Relaxed structures: Fe7Co

A uniaxial stress strained Fe7Co along [010]. Positive strain is tensile. Indices refer to the conventional cell of the ordered crystal (P2/m). On the cubic axes of the simpler crystal in which Fe and Co aren't told apart, [010] is of the type <110>. The atoms and the rest of the lattice relaxed, so that the only stress is the imposed one.

Fe7Co (P2/m), spin-polarized, relaxed in PBEsol (VASP):
{"group": "P2/m", "cell": {"a": 2.42, "b": 3.949, "c": 9.172, "beta": 95.11}, "sites": [["Co", "1b", 0, 0.5, 0], ["Fe", "1h", 0.5, 0.5, 0.5], ["Fe", "2m", 0.1272, 0, 0.3745], ["Fe", "2m", 0.3743, 0, 0.1246], ["Fe", "2n", 0.2458, 0.5, 0.7503]]}

Fe7Co (P2/m), -1% uniaxial strain along [010], spin-polarized, relaxed in PBEsol (VASP):
{"group": "P2/m", "cell": {"a": 2.425, "b": 3.91, "c": 9.203, "beta": 94.89}, "sites": [["Co", "1b", 0, 0.5, 0], ["Fe", "1h", 0.5, 0.5, 0.5], ["Fe", "2m", 0.1278, 0, 0.3746], ["Fe", "2m", 0.3748, 0, 0.1246], ["Fe", "2n", 0.2454, 0.5, 0.7503]]}

Fe7Co (P2/m), -2% uniaxial strain along [010], spin-polarized, relaxed in PBEsol (VASP):
{"group": "P2/m", "cell": {"a": 2.431, "b": 3.87, "c": 9.237, "beta": 94.63}, "sites": [["Co", "1b", 0, 0.5, 0], ["Fe", "1h", 0.5, 0.5, 0.5], ["Fe", "2m", 0.1282, 0, 0.3746], ["Fe", "2m", 0.3752, 0, 0.1246], ["Fe", "2n", 0.2451, 0.5, 0.7502]]}

Fe7Co (P2/m), -3% uniaxial strain along [010], spin-polarized, relaxed in PBEsol (VASP):
{"group": "P2/m", "cell": {"a": 2.437, "b": 3.831, "c": 9.275, "beta": 94.32}, "sites": [["Co", "1b", 0, 0.5, 0], ["Fe", "1h", 0.5, 0.5, 0.5], ["Fe", "2m", 0.1287, 0, 0.3746], ["Fe", "2m", 0.3755, 0, 0.1245], ["Fe", "2n", 0.2448, 0.5, 0.7502]]}

Fe7Co (P2/m), -3% uniaxial strain along [010], other dimensions held, spin-polarized, relaxed in PBEsol (VASP):
{"group": "P2/m", "cell": {"a": 2.42, "b": 3.831, "c": 9.172, "beta": 95.11}, "sites": [["Co", "1b", 0, 0.5, 0], ["Fe", "1h", 0.5, 0.5, 0.5], ["Fe", "2m", 0.1279, 0, 0.3747], ["Fe", "2m", 0.3759, 0, 0.1247], ["Fe", "2n", 0.2454, 0.5, 0.7501]]}
